Computed properties of Rb2AgCl (Cmcm)

Rb2AgCl was derived from Cs2AgCl (Cmcm) by replacing Cs by Rb.

Method
PBEsol: plane-wave DFT (VASP), gave the structure
SevenNet-0: machine-learned potential, relaxed for itself
r2SCAN: meta-GGA DFT (VASP), relaxed for itself
GAM: plane-wave DFT (VASP), relaxed for itself

Computing times, on virtual CPUs of a shared Intel Xeon server
Method | k-points | One run
PBEsol (VASP) | 5×5×5 | 4.5 min on 1 CPU
GAM (VASP) | 5×5×5 | 3.1 min on 2 CPUs
r2SCAN (VASP) | 5×5×5 | 3.2 min on 4 CPUs
HSE06 (VASP) | 3×3×3 | 2.2 min on 16 CPUs
SevenNet-0 | n/a | under 1 s on 1 CPU
One run is the wall time to compute the 8-atom cell from scratch, at fixed geometry with those k-points, plus any analysis of its bands, orbitals and charges, which differs between methods.

GAM is a nonseparable gradient functional of the Minnesota family, made for molecules, including those with transition metals.

Structure
The crystal is orthorhombic (Cmcm). Its primitive cell in POSCAR format:
Rb2AgCl
1.0
0 0 -4.7169
-4.7536 0 0
-2.3768 13.3613 0
Cl Ag Rb
2 2 4
Direct
0.75 0.8084 0.3832
0.25 0.1916 0.6168
0.75 0.526 0.9481
0.25 0.474 0.0519
0.75 0.9295 0.141
0.25 0.0705 0.859
0.75 0.6874 0.6251
0.25 0.3126 0.3749

Properties
Property | Method and value
Formation energy (eV/atom) | PBEsol gives −0.896, SevenNet-0 gives −1.039, r2SCAN gives −1.050, GAM gives −0.912
Volume per atom (Å³) | PBEsol gives 37.45, SevenNet-0 gives 43.34, r2SCAN gives 38.74, GAM gives 41.24
Bulk modulus (GPa) | PBEsol gives 12, SevenNet-0 gives 10, r2SCAN gives 13
Shear modulus (GPa) | PBEsol gives 7, SevenNet-0 gives 8, r2SCAN gives 7
Debye temperature from elasticity (K) | PBEsol gives 137, SevenNet-0 gives 156, r2SCAN gives 138
Highest TO phonon at Γ (cm⁻¹) | PBEsol gives 146, SevenNet-0 gives 153, r2SCAN gives 143

It has no band gap in PBEsol.

Stability
At 0 K, PBEsol finds no imaginary vibration at the zone centre, though SevenNet-0 finds it unstable, with imaginary vibration in a supercell of 32 atoms (down to 73i cm⁻¹).